Relaxed structures: ScPt9Sn2

In ScPt9Sn2, one Sn atom in 4 was replaced by Ge, In or Bi. All runs used one cell of 24 atoms, in which the atoms and the lattice relaxed.

Ge substituting for Sn in ScPt9Sn2 (P4/mmm), 1 in 4, relaxed in r2SCAN:
24
Lattice="4.0113 3.9767 0.008 4.0113 -3.9767 -0.008 0 -4.0009 -12.04" pbc="T T T"
Sc 4.009 -3.989 -12.031
Pt 2.016 -2.018 -12.019
Pt 6.001 -2.018 -12.019
Sc 4.009 -0.048 -12.024
Pt 4.009 -5.992 -10.134
Pt 1.984 -4.03 -10.034
Pt 6.033 -4.03 -10.034
Pt 4.009 -2.02 -9.957
Ge 4.009 0.006 -8.208
Sn 4.009 -3.973 -8.043
Pt 1.802 -2.101 -8.009
Pt 6.215 -2.101 -8.009
Pt 4.009 -1.709 -6.332
Pt 2.162 -3.972 -6.02
Pt 5.855 -3.972 -6.02
Pt 4.009 1.839 -5.876
Sn 4.009 -3.99 -3.986
Pt 2.098 -1.976 -4.031
Pt 5.919 -1.976 -4.031
Sn 4.009 -0.024 -3.963
Pt 2.011 0.002 -1.964
Pt 6.006 0.002 -1.964
Pt 4.009 1.998 -1.98
Pt 4.009 -2.002 -1.929

Ge substituting for Sn in ScPt9Sn2 (P4/mmm), 1 in 4, relaxed in PBEsol:
24
Lattice="3.9831 3.9592 0.0045 3.9831 -3.9592 -0.0045 0 -3.9728 -11.9569" pbc="T T T"
Sc 3.98 -3.963 -11.939
Pt 1.999 -1.997 -11.938
Pt 5.961 -1.997 -11.938
Sc 3.98 -0.03 -11.949
Pt 3.98 -5.956 -10.045
Pt 1.963 -3.991 -9.974
Pt 5.997 -3.991 -9.974
Pt 3.98 -1.99 -9.913
Ge 3.98 0.013 -8.088
Sn 3.98 -3.957 -8.008
Pt 1.849 -2.056 -7.969
Pt 6.112 -2.056 -7.969
Pt 3.98 -1.749 -6.205
Pt 2.137 -3.958 -5.988
Pt 5.823 -3.958 -5.988
Pt 3.98 1.827 -5.904
Sn 3.98 -3.968 -3.953
Pt 2.055 -1.973 -4.005
Pt 5.906 -1.973 -4.005
Sn 3.98 -0.014 -3.941
Pt 3.98 1.987 -1.96
Pt 3.98 -1.989 -1.92
Pt 1.998 0.001 -1.944
Pt 5.963 0.001 -1.944

In substituting for Sn in ScPt9Sn2 (P4/mmm), 1 in 4, relaxed in r2SCAN:
{"group": "I4mm", "cell": {"a": 5.664, "c": 24.076}, "sites": [["In", "2a", 0, 0, 0.8345], ["Pt", "4b", 0, 0.5, 0], ["Pt", "4b", 0, 0.5, 0.1661], ["Pt", "4b", 0, 0.5, 0.3337], ["Pt", "8c", 0.2498, 0.2498, 0.0815], ["Pt", "8c", 0.2499, 0.2499, 0.75], ["Pt", "8c", 0.25, 0.25, 0.9185], ["Sc", "2a", 0, 0, 0.4996], ["Sc", "2a", 0, 0, 0.9995], ["Sn", "2a", 0, 0, 0.1663], ["Sn", "2a", 0, 0, 0.3347], ["Sn", "2a", 0, 0, 0.6659]]}

In substituting for Sn in ScPt9Sn2 (P4/mmm), 1 in 4, relaxed in PBEsol:
{"group": "I4mm", "cell": {"a": 5.632, "c": 23.946}, "sites": [["In", "2a", 0, 0, 0.8346], ["Pt", "4b", 0, 0.5, 0.166], ["Pt", "4b", 0, 0.5, 0.3338], ["Pt", "4b", 0, 0.5, 0.5], ["Pt", "8c", 0.2497, 0.2497, 0.0813], ["Pt", "8c", 0.2498, 0.2498, 0.75], ["Pt", "8c", 0.2499, 0.2499, 0.9187], ["Sc", "2a", 0, 0, 0.4996], ["Sc", "2a", 0, 0, 0.9995], ["Sn", "2a", 0, 0, 0.1662], ["Sn", "2a", 0, 0, 0.3348], ["Sn", "2a", 0, 0, 0.6656]]}

Bi substituting for Sn in ScPt9Sn2 (P4/mmm), 1 in 4, relaxed in r2SCAN:
{"group": "I4mm", "cell": {"a": 5.689, "c": 24.218}, "sites": [["Bi", "2a", 0, 0, 0.8351], ["Pt", "4b", 0, 0.5, 0.0008], ["Pt", "4b", 0, 0.5, 0.166], ["Pt", "4b", 0, 0.5, 0.3331], ["Pt", "8c", 0.2466, 0.2466, 0.2481], ["Pt", "8c", 0.247, 0.247, 0.4202], ["Pt", "8c", 0.2496, 0.2496, 0.5818], ["Sc", "2a", 0, 0, 0.0009], ["Sc", "2a", 0, 0, 0.5015], ["Sn", "2a", 0, 0, 0.1628], ["Sn", "2a", 0, 0, 0.3347], ["Sn", "2a", 0, 0, 0.665]]}

Bi substituting for Sn in ScPt9Sn2 (P4/mmm), 1 in 4, relaxed in PBEsol:
{"group": "I4mm", "cell": {"a": 5.657, "c": 24.084}, "sites": [["Bi", "2a", 0, 0, 0.835], ["Pt", "4b", 0, 0.5, 0.0008], ["Pt", "4b", 0, 0.5, 0.166], ["Pt", "4b", 0, 0.5, 0.3333], ["Pt", "8c", 0.2468, 0.2468, 0.2482], ["Pt", "8c", 0.2472, 0.2472, 0.4202], ["Pt", "8c", 0.2496, 0.2496, 0.5816], ["Sc", "2a", 0, 0, 0.0008], ["Sc", "2a", 0, 0, 0.5014], ["Sn", "2a", 0, 0, 0.1629], ["Sn", "2a", 0, 0, 0.3349], ["Sn", "2a", 0, 0, 0.6649]]}
